Relaxed structures: CaBi2SnO6

In CaBi2SnO6, every Sn atom was replaced by Si or Nb. Each began in the structure of CaBi2SnO6, and the atoms and the lattice relaxed within its symmetry.

CaBi2SnO6 (R3), relaxed in LDA (SIESTA):
{"group": "R3", "cell": {"a": 5.838, "c": 14.618}, "sites": [["Bi", "3a", 0, 0, 0.2767], ["Bi", "3a", 0, 0, 0.7773], ["Ca", "3a", 0, 0, 0.0001], ["O", "9b", 0.0747, 0.3448, 0.5578], ["O", "9b", 0.0807, 0.6966, 0.0616], ["Sn", "3a", 0, 0, 0.4932]]}

CaBi2SiO6 (R3), relaxed in PBEsol (VASP):
{"group": "R3", "cell": {"a": 5.605, "c": 13.888}, "sites": [["Bi", "3a", 0, 0, 0.2719], ["Bi", "3a", 0, 0, 0.7717], ["Ca", "3a", 0, 0, 0.9968], ["O", "9b", 0.0271, 0.4441, 0.2219], ["O", "9b", 0.1123, 0.7226, 0.0706], ["Si", "3a", 0, 0, 0.4879]]}

CaBi2SiO6 (R3), relaxed in LDA (SIESTA):
{"group": "R3", "cell": {"a": 5.575, "c": 13.584}, "sites": [["Bi", "3a", 0, 0, 0.2655], ["Bi", "3a", 0, 0, 0.7647], ["Ca", "3a", 0, 0, 0.9959], ["O", "9b", 0.0289, 0.4449, 0.225], ["O", "9b", 0.1139, 0.727, 0.0719], ["Si", "3a", 0, 0, 0.489]]}

CaBi2NbO6 (R3), unstable to distortion according to a learned potential, relaxed in PBEsol (VASP):
{"group": "R3", "cell": {"a": 5.986, "c": 13.635}, "sites": [["Bi", "3a", 0, 0, 0.2774], ["Bi", "3a", 0, 0, 0.7434], ["Ca", "3a", 0, 0, 0.995], ["Nb", "3a", 0, 0, 0.5082], ["O", "9b", 0.0133, 0.4064, 0.2293], ["O", "9b", 0.0881, 0.6961, 0.0646]]}

CaBi2NbO6 (R3), unstable to distortion according to a learned potential, relaxed in LDA (SIESTA):
{"group": "R3", "cell": {"a": 5.945, "c": 13.476}, "sites": [["Bi", "3a", 0, 0, 0.2723], ["Bi", "3a", 0, 0, 0.7443], ["Ca", "3a", 0, 0, 0.9964], ["Nb", "3a", 0, 0, 0.507], ["O", "9b", 0.0088, 0.4048, 0.2293], ["O", "9b", 0.0903, 0.7019, 0.0659]]}
